Relaxed structures: Sr2TiRuO6

The amount of N in Sr2TiRuO6 was varied, by putting it in place of one O atom (next to 2 Ru) in cells of 20 and 10 atoms. In each cell the atoms and the lattice relaxed.

Sr2TiRuO6 (P4/mmm), spin-polarized, relaxed in PBEsol (VASP):
{"group": "P4/mmm", "cell": {"a": 5.542, "c": 3.844}, "sites": [["O", "1b", 0, 0, 0.5], ["O", "1d", 0.5, 0.5, 0.5], ["O", "4j", 0.2479, 0.2479, 0], ["Ru", "1c", 0.5, 0.5, 0], ["Sr", "2e", 0, 0.5, 0.5], ["Ti", "1a", 0, 0, 0]]}

N substituting for O (next to 2 Ru) in Sr2TiRuO6 (P4/mmm), 8.33% N, spin-polarized, relaxed in PBEsol (VASP):
{"group": "I4/mmm", "cell": {"a": 7.844, "c": 7.698}, "sites": [["N", "2a", 0, 0, 0], ["O", "2b", 0, 0, 0.5], ["O", "4c", 0, 0.5, 0], ["O", "16n", 0, 0.2521, 0.2501], ["Ru", "4e", 0, 0, 0.2298], ["Sr", "8h", 0.2385, 0.2385, 0.5], ["Ti", "4d", 0, 0.5, 0.25]]}

N substituting for O (next to 2 Ru) in Sr2TiRuO6 (P4/mmm), 16.7% N, spin-polarized, relaxed in PBEsol (VASP):
10
Lattice="0 0 3.784 5.5869 0 0 0 5.5869 0" pbc="T T T"
Ti 0 0 0
O 1.378 1.378 0
O 4.208 1.378 0
Ru 2.793 2.793 0
O 1.378 4.208 0
O 4.208 4.208 0
O 0 0 1.892
Sr 2.793 0 1.892
Sr 0 2.793 1.892
N 2.793 2.793 1.892
